Relaxed structures: TaRhPtZn

In TaRhPtZn, every Rh atom was replaced by Co, Ag or Ir. Each began in the structure of TaRhPtZn, and the atoms and the lattice relaxed within its symmetry.

TaRhPtZn (I-4m2), relaxed in optB86b-vdW (VASP):
{"group": "I-4m2", "cell": {"a": 3.984, "c": 7.522}, "sites": [["Pt", "2c", 0, 0.5, 0.25], ["Rh", "2d", 0, 0.5, 0.75], ["Ta", "2a", 0, 0, 0], ["Zn", "2b", 0, 0, 0.5]]}

TaRhPtZn (I-4m2), relaxed in BEEF-vdW (VASP):
{"group": "I-4m2", "cell": {"a": 4.027, "c": 7.574}, "sites": [["Pt", "2c", 0, 0.5, 0.25], ["Rh", "2d", 0, 0.5, 0.75], ["Ta", "2a", 0, 0, 0], ["Zn", "2b", 0, 0, 0.5]]}

TaRhPtZn (I-4m2), relaxed in vdW-DF (SIESTA):
{"group": "I-4m2", "cell": {"a": 4.076, "c": 7.582}, "sites": [["Pt", "2c", 0, 0.5, 0.25], ["Rh", "2d", 0, 0.5, 0.75], ["Ta", "2a", 0, 0, 0], ["Zn", "2b", 0, 0, 0.5]]}

TaCoPtZn (I-4m2), relaxed in PBEsol (our DFT code):
{"group": "I-4m2", "cell": {"a": 3.871, "c": 7.346}, "sites": [["Co", "2d", 0, 0.5, 0.75], ["Pt", "2c", 0, 0.5, 0.25], ["Ta", "2a", 0, 0, 0], ["Zn", "2b", 0, 0, 0.5]]}

TaCoPtZn (I-4m2), relaxed in optB86b-vdW (VASP):
{"group": "I-4m2", "cell": {"a": 3.898, "c": 7.392}, "sites": [["Co", "2d", 0, 0.5, 0.75], ["Pt", "2c", 0, 0.5, 0.25], ["Ta", "2a", 0, 0, 0], ["Zn", "2b", 0, 0, 0.5]]}

TaCoPtZn (I-4m2), relaxed in HSE06 (our DFT code):
{"group": "I-4m2", "cell": {"a": 3.925, "c": 7.251}, "sites": [["Co", "2d", 0, 0.5, 0.75], ["Pt", "2c", 0, 0.5, 0.25], ["Ta", "2a", 0, 0, 0], ["Zn", "2b", 0, 0, 0.5]]}

TaCoPtZn (I-4m2), relaxed in vdW-DF (SIESTA):
{"group": "I-4m2", "cell": {"a": 3.99, "c": 7.453}, "sites": [["Co", "2d", 0, 0.5, 0.75], ["Pt", "2c", 0, 0.5, 0.25], ["Ta", "2a", 0, 0, 0], ["Zn", "2b", 0, 0, 0.5]]}

TaAgPtZn (I-4m2), relaxed in PBEsol (our DFT code):
{"group": "I-4m2", "cell": {"a": 4.258, "c": 6.9}, "sites": [["Ag", "2d", 0, 0.5, 0.75], ["Pt", "2c", 0, 0.5, 0.25], ["Ta", "2a", 0, 0, 0], ["Zn", "2b", 0, 0, 0.5]]}

TaAgPtZn (I-4m2), relaxed in optB86b-vdW (VASP):
{"group": "I-4m2", "cell": {"a": 4.302, "c": 6.901}, "sites": [["Ag", "2d", 0, 0.5, 0.75], ["Pt", "2c", 0, 0.5, 0.25], ["Ta", "2a", 0, 0, 0], ["Zn", "2b", 0, 0, 0.5]]}

TaAgPtZn (I-4m2), relaxed in vdW-DF (SIESTA):
{"group": "I-4m2", "cell": {"a": 4.466, "c": 6.784}, "sites": [["Ag", "2d", 0, 0.5, 0.75], ["Pt", "2c", 0, 0.5, 0.25], ["Ta", "2a", 0, 0, 0], ["Zn", "2b", 0, 0, 0.5]]}

TaIrPtZn (I-4m2), relaxed in PBEsol (our DFT code):
{"group": "I-4m2", "cell": {"a": 3.962, "c": 7.531}, "sites": [["Ir", "2d", 0, 0.5, 0.75], ["Pt", "2c", 0, 0.5, 0.25], ["Ta", "2a", 0, 0, 0], ["Zn", "2b", 0, 0, 0.5]]}

TaIrPtZn (I-4m2), relaxed in optB86b-vdW (VASP):
{"group": "I-4m2", "cell": {"a": 3.994, "c": 7.568}, "sites": [["Ir", "2d", 0, 0.5, 0.75], ["Pt", "2c", 0, 0.5, 0.25], ["Ta", "2a", 0, 0, 0], ["Zn", "2b", 0, 0, 0.5]]}

TaIrPtZn (I-4m2), relaxed in BEEF-vdW (VASP):
{"group": "I-4m2", "cell": {"a": 4.031, "c": 7.612}, "sites": [["Ir", "2d", 0, 0.5, 0.75], ["Pt", "2c", 0, 0.5, 0.25], ["Ta", "2a", 0, 0, 0], ["Zn", "2b", 0, 0, 0.5]]}

TaIrPtZn (I-4m2), relaxed in HSE06 (our DFT code):
{"group": "I-4m2", "cell": {"a": 3.995, "c": 7.491}, "sites": [["Ir", "2d", 0, 0.5, 0.75], ["Pt", "2c", 0, 0.5, 0.25], ["Ta", "2a", 0, 0, 0], ["Zn", "2b", 0, 0, 0.5]]}

TaIrPtZn (I-4m2), relaxed in vdW-DF (SIESTA):
{"group": "I-4m2", "cell": {"a": 4.079, "c": 7.611}, "sites": [["Ir", "2d", 0, 0.5, 0.75], ["Pt", "2c", 0, 0.5, 0.25], ["Ta", "2a", 0, 0, 0], ["Zn", "2b", 0, 0, 0.5]]}

TaAgPtZn (I-4m2), held on the lattice of TaRhPtZn, relaxed in r2SCAN (our DFT code):
{"group": "I-4m2", "cell": {"a": 3.983, "c": 7.482}, "sites": [["Ag", "2d", 0, 0.5, 0.75], ["Pt", "2c", 0, 0.5, 0.25], ["Ta", "2a", 0, 0, 0], ["Zn", "2b", 0, 0, 0.5]]}

TaAgPtZn (I-4m2), held on the lattice of TaRhPtZn, relaxed in PBEsol (our DFT code):
{"group": "I-4m2", "cell": {"a": 3.955, "c": 7.481}, "sites": [["Ag", "2d", 0, 0.5, 0.75], ["Pt", "2c", 0, 0.5, 0.25], ["Ta", "2a", 0, 0, 0], ["Zn", "2b", 0, 0, 0.5]]}

TaAgPtZn (I-4m2), held on the lattice of TaRhPtZn, relaxed in optB86b-vdW (VASP):
{"group": "I-4m2", "cell": {"a": 3.984, "c": 7.522}, "sites": [["Ag", "2d", 0, 0.5, 0.75], ["Pt", "2c", 0, 0.5, 0.25], ["Ta", "2a", 0, 0, 0], ["Zn", "2b", 0, 0, 0.5]]}

TaAgPtZn (I-4m2), held on the lattice of TaRhPtZn, relaxed in HSE06 (our DFT code):
{"group": "I-4m2", "cell": {"a": 3.992, "c": 7.432}, "sites": [["Ag", "2d", 0, 0.5, 0.75], ["Pt", "2c", 0, 0.5, 0.25], ["Ta", "2a", 0, 0, 0], ["Zn", "2b", 0, 0, 0.5]]}

TaAgPtZn (I-4m2), held on the lattice of TaRhPtZn, relaxed in vdW-DF (SIESTA):
{"group": "I-4m2", "cell": {"a": 4.076, "c": 7.583}, "sites": [["Ag", "2d", 0, 0.5, 0.75], ["Pt", "2c", 0, 0.5, 0.25], ["Ta", "2a", 0, 0, 0], ["Zn", "2b", 0, 0, 0.5]]}
